Computed properties of YbIn2O4 (C2/m)

This crystal was derived from YbFe2O4 (R-3m) by replacing Fe by In.

r2SCAN: meta-GGA DFT (VASP), gave the structure
HSE06: hybrid DFT (VASP), at the r2SCAN geometry
PBEsol: plane-wave DFT (VASP), relaxed for itself

Computing times, on virtual CPUs of a shared AMD EPYC server
Method | k-points | One run
r2SCAN (VASP) | 9×5×4 | 3.5 min on 16 CPUs
PBEsol (VASP) | 9×5×4 | 2.5 min on 6 CPUs
HSE06 (VASP) | 5×3×2 | 23 min on 16 CPUs
One run is the wall time to compute the 14-atom cell from scratch, at fixed geometry with those k-points, plus any analysis of its bands, orbitals and charges, which differs between methods.

To within 0.02 Å, the relaxed crystal has the higher symmetry R-3m. A machine-learned potential finds that this structure, once disturbed, distorts and gains at least 20 meV per atom. In a test of crystals so near a higher symmetry, about one in twenty had stopped over 1 meV per atom short of its minimum. r2SCAN: The 4f electrons are frozen in the core as in Yb2+, so there are no 4f levels or moments. HSE06: The 4f electrons are frozen in the core as in Yb2+, so there are no 4f levels or moments. PBEsol: The 4f electrons are frozen in the core as in Yb2+, so there are no 4f levels or moments. r2SCAN (VASP): With the Yb_2 pseudopotential, volumes can be far from those in all-electron runs with the same functional: YbO's is 5% smaller and YbF2's over 10% smaller, while YbS's is 4% larger. PBEsol (VASP): With the Yb_2 pseudopotential, volumes can be far from those in all-electron runs with the same functional: YbO's is 5% smaller and YbF2's over 10% smaller, while YbS's is 4% larger.

data_YbIn2O4
_symmetry_space_group_name_H-M 'C2/m'
_symmetry_Int_Tables_number 12
_cell_length_a 6.242
_cell_length_b 3.605
_cell_length_c 9.23
_cell_angle_alpha 90
_cell_angle_beta 103
_cell_angle_gamma 90
loop_
_atom_site_label
_atom_site_fract_x
_atom_site_fract_y
_atom_site_fract_z
O1 0.1338 0 0.4009
O2 0.7072 0 0.122
In1 0.2188 0 0.657
Yb1 0 0 0

Property | r2SCAN | HSE06 | PBEsol
Band gap (eV) | 0.98 | 1.91 | 0.56
Formation energy (eV/atom) | −2.301 | n/a | −2.104
Volume per atom (Å³) | 14.45 | n/a | 14.36
Harmonic-mean electron mass (m_e) | 0.260 | n/a | 0.199

In r2SCAN the valence edge is mainly O p; the conduction edge is mainly In s and O p. AK13 in the program VASP disagrees on the harmonic-mean electron mass, giving 0.376 m_e.

At 0 K, the machine-learned potential PET-OMat-S finds it unstable, with imaginary vibration at the zone centre (down to 79i cm⁻¹).